Crystal record: Na4SbTaAs4 (I222)

This crystal was built from Na4SbVAs4 (I222; itself made from K2GeAs2 by substitution) by replacing V by Ta.

Method
PBE: plane-wave DFT (VASP), gave the structure
HSEsol: hybrid DFT (VASP), at the PBE geometry
PET-MAD-S 1.6: machine-learned potential, relaxed for itself

Computing times, on virtual CPUs of a shared server
Method | k-points | One run
PBE (VASP) | 6×6×6 | not given
MS2 (GPAW) | 6×6×6 | 8.7 min on 8 CPUs
HSEsol (VASP) | 3×3×3 | not given
PET-MAD-S 1.6 | n/a | under 1 s on 1 CPU
One run is the wall time to compute the 10-atom cell from scratch, at fixed geometry with those k-points, plus any analysis of its bands, orbitals and charges, which differs between methods.

A machine-learned potential finds that this structure, once disturbed, distorts and gains at least 10 meV per atom. The HSEsol k-mesh misses a band edge, which was reached by a step of 0.54 eV along the PBE bands.

Structure
The crystal is orthorhombic (I222). Its primitive cell in POSCAR format:
Na4SbTaAs4
1.0
-3.5702 3.3902 6.0166
3.5702 -3.3902 6.0166
3.5702 3.3902 -6.0166
Na Ta As Sb
4 1 4 1
Direct
0.709 0.0877 0.0851
0.291 0.3761 0.3788
0.9974 0.9123 0.6212
0.0026 0.6239 0.9149
0.5 0 0.5
0.4063 0.8946 0.0772
0.5937 0.6708 0.4882
0.1826 0.1054 0.5118
0.8174 0.3292 0.9228
0.5 0.5 0

Stability
At 0 K, PET-MAD-S 1.6 finds a vibration that is very soft or unstable.

Properties
Property | Method and value
Band gap (eV) | PBE gives 1.27, HSEsol gives 1.71
Formation energy (eV/atom) | PBE gives −0.340, PET-MAD-S 1.6 gives −0.402
Volume per atom (Å³) | PBE gives 29.13, PET-MAD-S 1.6 gives 28.07
Harmonic-mean electron mass (m_e) | PBE gives 0.666

In PBE the gap is nearly direct; the valence edge is mainly As p; the conduction edge is mainly Sb p and As p. Local-orbital PBE in the program CP2K has no result, as its relaxation didn't settle in 14 steps.